Relaxed structures: SnSi3C2Ge2

In SnSi3C2Ge2, every Sn atom was replaced by Hf, Ta or Pb. Each began in the structure of SnSi3C2Ge2, and the atoms and the lattice relaxed within its symmetry.

TaSi3C2Ge2 (P3m1), unstable to distortion according to a learned potential, relaxed in PBEsol (GPAW):
{"group": "P3m1", "cell": {"a": 3.083, "c": 13.777}, "sites": [["C", "1b", "1/3", "2/3", 0.9004], ["C", "1c", "2/3", "1/3", 0.7172], ["Ge", "1b", "1/3", "2/3", 0.455], ["Ge", "1c", "2/3", "1/3", 0.1212], ["Si", "1b", "1/3", "2/3", 0.7626], ["Si", "1c", "2/3", "1/3", 0.5796], ["Si", "1c", "2/3", "1/3", 0.9467], ["Ta", "1b", "1/3", "2/3", 0.2674]]}
